CaHgIn2F10 (P-1)

CaHgIn2F10 was modelled from ZnInF5 (C2/c) by replacing 50% of the Zn by Hg in an ordered pattern, then replacing Zn by Ca.

How was it computed?
We optimised the atoms and lattice with plane-wave PBEsol in our DFT code, keeping the symmetry. We then ran the hybrid HSE06 (our DFT code) on the result. For comparison we relaxed it with the machine-learned potential SevenNet-0.

Computing times, on virtual CPUs of a shared AMD EPYC server
Method | k-points | One run
PBEsol (our DFT code) | 5×5×3 | 59 s on 1 CPU
DD-r2SCANH (VASP) | 3×3×2 | not given
HSE06 (our DFT code) | 3×3×2 | 67 s on 1 CPU
SevenNet-0 | n/a | under 1 s on 1 CPU
One run is the wall time to compute the 14-atom cell from scratch, at fixed geometry with those k-points, plus any analysis of its bands, orbitals and charges, which differs between methods. One run of DD-r2SCANH (VASP) leaves out the run for its permittivity. Semilocal runs correct the energies, forces and stresses of HSE06 (our DFT code) for a coarse k-mesh, and a single run's time leaves them out.

Spin-orbit coupling is left out of the properties listed below, though the crystal holds Hg. The HSE06 k-mesh is coarse, which can put its gap about 0.05 eV off.

Where are the atoms?
The crystal is triclinic (P-1). Its primitive cell in extended XYZ format, in Å:
14
Lattice="4.5878 -3.6552 -0.1705 4.314 3.2711 0.0756 -3.1199 0.3922 7.3624" pbc="T T T"
F 3.568 -2.375 1.59
F 2.214 2.383 5.678
F 2.064 -0.984 6.835
F 3.718 0.992 0.432
F 2.807 -1.247 3.912
F 2.975 1.255 3.355
F 0.426 0.353 4.593
F 5.356 -0.345 2.675
F 4.341 0.47 5.732
F 1.441 -0.462 1.536
Hg 0 0 0
Ca -1.56 0.196 3.681
In 3.464 -0.311 1.972
In 2.318 0.319 5.295

What does the calculation predict?
Band gap (eV): PBEsol gives 2.62, HSE06 gives 4.59
Formation energy (eV/atom): PBEsol gives −2.518, SevenNet-0 gives −2.504
Volume per atom (Å³): PBEsol gives 16.09, SevenNet-0 gives 16.91
Mean static permittivity: PBEsol gives 9.0

In PBEsol the gap is nearly direct; the valence edge is mainly F p and Hg d; the conduction edge is mainly Hg s and In s. The hybrid DD-r2SCANH in the program VASP disagrees on the band gap, giving 7.62 eV. Local-orbital PBEsol in the program SIESTA has no result, as its relaxation didn't settle in 14 steps. r2SCAN in our DFT code has no result, as its relaxation didn't settle in 14 steps.

What is known of its stability?
At 0 K, PBEsol finds no imaginary vibration at the zone centre.